Hf2NbVPd4Si4 (Pm)

Hf2NbVPd4Si4 was built from HfNbPd2Si2 (P21/m; itself made from HfPdSi by substitution) by replacing 50% of the Nb by V in an ordered pattern.

Structure relaxed by PBEsol in the program VASP. Also run on that structure: r2SCAN (VASP). Relaxed separately: the machine-learned potential PET-OMat-S.

Computing times, on virtual CPUs of a shared server
Method | k-points | One run
PBEsol (VASP) | 5×9×4 | 4.4 min on 2 CPUs
r2SCAN (VASP) | 5×9×4 | 3.4 min on 6 CPUs
PET-OMat-S | n/a | under 1 s on 1 CPU
One run is the wall time to compute the 12-atom cell from scratch, at fixed geometry with those k-points, plus any analysis of its bands, orbitals and charges, which differs between methods.

The density of states is a broadened average over interpolated bands, and can be 20% or more from the value at the Fermi level itself.

The crystal is monoclinic (Pm). Its primitive cell in POSCAR format:
Hf2NbVPd4Si4
1.0
6.3929 0 -0.0511
0 3.7868 0
-0.0592 0 7.4212
Si V Nb Pd Hf
4 1 1 4 2
Direct
0.2708 0.25 0.1313
0.7222 0.75 0.8646
0.7501 0.25 0.3832
0.2592 0.75 0.6237
0.5298 0.25 0.6668
0.4717 0.75 0.3299
0.8565 0.75 0.5619
0.144 0.25 0.4426
0.3508 0.75 0.9372
0.6491 0.25 0.0602
0.0277 0.25 0.8204
0.9681 0.75 0.1782

At 0 K, PET-OMat-S finds no imaginary vibration in a supercell of 48 atoms. Its PBEsol energy of mixing from HfNbPd2Si2 and HfVPd2Si2 in the P21/m structure is +4 meV/atom.

Property | PBEsol | PET-OMat-S | r2SCAN
Formation energy (eV/atom) | −0.838 | −0.764 | n/a
Volume per atom (Å³) | 14.97 | 15.49 | n/a
Bulk modulus (GPa) | n/a | 168 | n/a
Density of states within 0.4 eV of E_F (states/eV per atom) | 0.54 | n/a | 0.49

It has no band gap in PBEsol.